Relaxed structures: Sc2Hf2Zr

Films of Sc2Hf2Zr were cut with (0001) or (10-11) faces. Each has the bulk's composition, and bare surfaces. Indices refer to the conventional cell of the ordered crystal (R-3m). The in-plane lattice was held at the bulk's, and all atoms relaxed.

The (0001) surface of Sc2Hf2Zr (R-3m), 13.0 Å film, relaxed in r2SCAN:
5
Lattice="3.1995 0 0 -1.5997 2.7708 0 0 0 23.5031" pbc="T T F"
Hf 0 0 6.472
Sc 1.6 0.924 8.965
Zr 0 1.847 11.752
Sc 0 0 14.538
Hf 1.6 0.924 17.031

The (0001) surface of Sc2Hf2Zr (R-3m), 13.0 Å film, relaxed in PBEsol:
5
Lattice="3.148 0 0 -1.574 2.7263 0 0 0 23.5031" pbc="T T F"
Hf 0 0 6.599
Sc 1.574 0.909 9.019
Zr 0 1.818 11.752
Sc 0 0 14.484
Hf 1.574 0.909 16.904

The (10-11) surface of Sc2Hf2Zr (R-3m), 8.2 Å film, relaxed in r2SCAN:
15
Lattice="3.1995 0 0 -1.5997 13.2165 0 0 0 20.6182" pbc="T T F"
Sc 0 2.787 6.652
Hf 1.6 7.95 7.215
Zr 1.6 0.342 7.653
Hf 0 5.601 8.181
Sc 1.6 10.757 8.556
Sc 1.6 2.98 9.261
Hf 0 8.228 9.754
Zr 0 0.388 10.309
Hf 1.6 5.764 10.865
Sc 0 11.013 11.357
Sc 0 3.236 12.062
Hf 1.6 8.391 12.437
Zr 1.6 0.434 12.965
Hf 0 6.043 13.403
Sc 1.6 11.206 13.966

The (10-11) surface of Sc2Hf2Zr (R-3m), 8.2 Å film, relaxed in PBEsol:
15
Lattice="3.148 0 0 -1.574 12.9902 0 0 0 20.6182" pbc="T T F"
Sc 0 2.738 6.709
Hf 1.574 7.802 7.241
Zr 1.574 0.331 7.711
Hf 0 5.485 8.227
Sc 1.574 10.584 8.558
Sc 1.574 2.934 9.294
Hf 0 8.103 9.746
Zr 0 0.381 10.309
Hf 1.574 5.65 10.873
Sc 0 10.819 11.324
Sc 0 3.169 12.06
Hf 1.574 8.269 12.391
Zr 1.574 0.432 12.907
Hf 0 5.951 13.378
Sc 1.574 11.015 13.909
